Relaxed structures: Si2CGe

One point defect at a time was put into Si2CGe: C vacancy (site 2 of 2); Ge vacancy (site 2 of 2). The perfect cell has 32 atoms. Its lattice was held, and the atoms relaxed.

Si2CGe (Cmm2), relaxed in r2SCAN (VASP):
{"group": "Cmm2", "cell": {"a": 6.996, "b": 14.045, "c": 4.899}, "sites": [["C", "4c", 0.25, 0.25, 0.2571], ["C", "4e", 0, 0.3638, 0.7453], ["Ge", "4d", 0.217, 0.5, 0.2513], ["Ge", "4e", 0, 0.131, 0.7503], ["Si", "2a", 0, 0, 0.0266], ["Si", "2b", 0, 0.5, 0.8917], ["Si", "4e", 0, 0.2607, 0.0343], ["Si", "8f", 0.2197, 0.3569, 0.5012]]}

Si2CGe (Cmm2), relaxed in PBEsol (VASP):
{"group": "Cmm2", "cell": {"a": 6.954, "b": 14.045, "c": 4.879}, "sites": [["C", "4c", 0.25, 0.25, 0.7456], ["C", "4e", 0, 0.3622, 0.2523], ["Ge", "4d", 0.2097, 0.5, 0.7457], ["Ge", "4e", 0, 0.1302, 0.2492], ["Si", "2a", 0, 0, 0.9666], ["Si", "2b", 0, 0.5, 0.1233], ["Si", "4e", 0, 0.2611, 0.9641], ["Si", "8f", 0.2183, 0.3559, 0.4991]]}

A neutral C vacancy (site 2 of 2) in Si2CGe (Cmm2), 32-atom cell, relaxed in r2SCAN (VASP):
31
Lattice="-3.498 -7.0227 0 -6.9961 0 -4.8989 6.9961 0 -4.8989" pbc="T T T"
Si -3.536 -6.996 -9.65
C -1.815 -3.494 -8.609
Si -1.268 -4.99 -7.487
Si 2.002 -2.074 -7.387
Si -1.99 -2.028 -7.386
Si -5.434 -5.034 -7.306
Ge -3.308 -5.209 -6.172
Ge 0.006 -1.947 -6.206
C -7.002 -5.147 -6.126
C 3.458 -2.012 -6.119
C -3.459 -1.936 -6.127
Si 3.475 -0.089 -5.583
Si -3.489 -0.041 -5.418
Si 0.034 -0.062 -4.792
Si -6.999 -3.695 -4.743
Si -3.456 -3.376 -4.746
Si 3.461 -3.391 -4.744
Si 0.006 -3.216 -4.324
Ge 1.453 -7.018 -3.694
C -5.178 -3.509 -3.735
Ge -5.024 -0.027 -3.673
Ge -1.967 -0.029 -3.675
Ge 2.032 -0.006 -3.689
C -1.733 -3.464 -3.551
C 1.739 -3.446 -3.535
Si -5.693 -4.985 -2.604
Si -1.578 -5.039 -2.412
Si -1.999 -1.99 -2.353
Si 1.986 -1.952 -2.347
Ge -3.685 -5.199 -1.263
Ge -0.01 -1.827 -1.175

A neutral C vacancy (site 2 of 2) in Si2CGe (Cmm2), 32-atom cell, relaxed in PBEsol (VASP):
31
Lattice="-3.4772 -7.0225 0 -6.9544 0 -4.879 6.9544 0 -4.879" pbc="T T T"
Si -3.52 -6.994 -9.575
C -1.794 -3.498 -8.578
Si -1.247 -4.978 -7.432
Si 2 -2.088 -7.364
Si -1.986 -2.035 -7.361
Si -5.403 -5.022 -7.275
Ge 0.008 -1.925 -6.193
Ge -3.285 -5.223 -6.145
C -6.96 -5.124 -6.097
C -3.432 -1.956 -6.087
C 3.431 -2.024 -6.083
Si 3.445 -0.08 -5.645
Si -3.466 -0.034 -5.456
Si -6.957 -3.691 -4.722
Si -3.432 -3.38 -4.717
Si 3.438 -3.394 -4.71
Si 0.037 -0.07 -4.744
Si 0.006 -3.219 -4.317
Ge 1.389 -7.012 -3.678
C -5.157 -3.52 -3.727
Ge 2.065 -0.002 -3.666
Ge -4.954 -0.023 -3.649
Ge -1.992 -0.026 -3.648
C -1.736 -3.47 -3.546
C 1.744 -3.447 -3.526
Si -5.671 -4.977 -2.569
Si -1.566 -5.028 -2.4
Si -1.999 -2.003 -2.345
Si 1.985 -1.96 -2.335
Ge -3.664 -5.208 -1.254
Ge -0.011 -1.811 -1.173

A neutral Ge vacancy (site 2 of 2) in Si2CGe (Cmm2), 32-atom cell, relaxed in r2SCAN (VASP):
31
Lattice="-3.498 -7.0227 0 -6.9961 0 -4.8989 6.9961 0 -4.8989" pbc="T T T"
Si -3.436 -7.019 -9.739
C -1.695 -3.521 -8.457
Si -1.545 -5.071 -7.256
Si -5.379 -5.033 -7.324
Si -1.846 -1.976 -7.262
Si 1.996 -1.978 -7.322
C 3.633 -1.849 -6.258
C -7 -5.158 -6.234
C 0.09 -5.183 -6.209
C -3.452 -1.86 -6.18
Ge 0.134 -1.653 -5.859
Ge -3.552 -5.375 -5.847
Si 3.532 -0.023 -5.477
Si -6.862 -6.999 -5.44
Si 0.112 -3.696 -4.79
Si -3.483 -3.33 -4.777
Si -6.991 -3.672 -4.728
Si 3.607 -3.346 -4.733
Si -4.965 -6.905 -4.086
Ge 1.716 -0.109 -3.971
Ge -8.424 -7.016 -3.673
C 1.861 -3.555 -3.65
C -1.681 -3.51 -3.725
Ge 5.048 -0.012 -3.661
C -5.24 -3.464 -3.647
Si -5.374 -5.052 -2.567
Si -1.554 -5.042 -2.574
Si -1.806 -1.923 -2.636
Si 2.012 -2.017 -2.503
Ge -3.45 -5.147 -1.264
Ge 0.053 -1.869 -1.261

A neutral Ge vacancy (site 2 of 2) in Si2CGe (Cmm2), 32-atom cell, relaxed in PBEsol (VASP):
31
Lattice="-3.4772 -7.0225 0 -6.9544 0 -4.879 6.9544 0 -4.879" pbc="T T T"
Si -3.422 -7.015 -9.653
C -1.69 -3.527 -8.469
Si -5.341 -5.015 -7.285
Si -1.862 -2.019 -7.252
Si 1.97 -1.992 -7.281
Si -1.513 -5.045 -7.248
C 0.11 -5.162 -6.193
C -6.935 -5.126 -6.168
C -3.452 -1.889 -6.157
C 3.592 -1.87 -6.204
Ge -3.473 -5.398 -5.837
Ge 0.059 -1.623 -5.848
Si -6.788 -7.011 -5.452
Si 3.485 -0.011 -5.493
Si 0.105 -3.691 -4.767
Si -6.943 -3.685 -4.709
Si -3.463 -3.335 -4.745
Si 3.577 -3.33 -4.723
Si -4.864 -6.993 -4.091
Ge 1.696 -0.02 -3.922
C -1.67 -3.509 -3.709
C 1.843 -3.538 -3.652
Ge -8.321 -7.021 -3.647
C -5.206 -3.478 -3.644
Ge 4.954 -0.013 -3.622
Si -5.33 -5.077 -2.58
Si -1.831 -1.933 -2.612
Si -1.503 -5.017 -2.531
Si 1.984 -2.003 -2.499
Ge -3.424 -5.159 -1.253
Ge 0.035 -1.855 -1.244
